Relaxed structures: MoP4

Films of MoP4 were cut with (001) or (010) faces. Each has the bulk's composition, and bare surfaces. The in-plane lattice was held at the bulk's, and all atoms relaxed.

The (010) surface of MoP4 (C2/c), 11.1 Å film, relaxed in PBEsol (Quantum ESPRESSO):
20
Lattice="5.7748 0.0004 0 -1.8539 4.9564 0 0 0 22.8302" pbc="T T F"
Mo 4.331 0 6.669
P 0.484 1.358 6.904
P 0.549 3.599 6.904
P 3.475 1.338 8.3
P 3.333 3.619 8.3
P 1.373 1.102 8.949
P -0.339 3.854 8.949
P 4.305 1.102 10.359
P 2.503 3.855 10.359
Mo 0.517 2.478 10.756
Mo 3.404 2.479 12.075
P 1.418 1.102 12.471
P -0.385 3.854 12.471
P 4.26 1.102 13.881
P 2.548 3.855 13.881
P 0.588 1.338 14.53
P 0.446 3.619 14.53
P 3.372 1.358 15.926
P 3.437 3.599 15.926
Mo 1.444 0 16.161
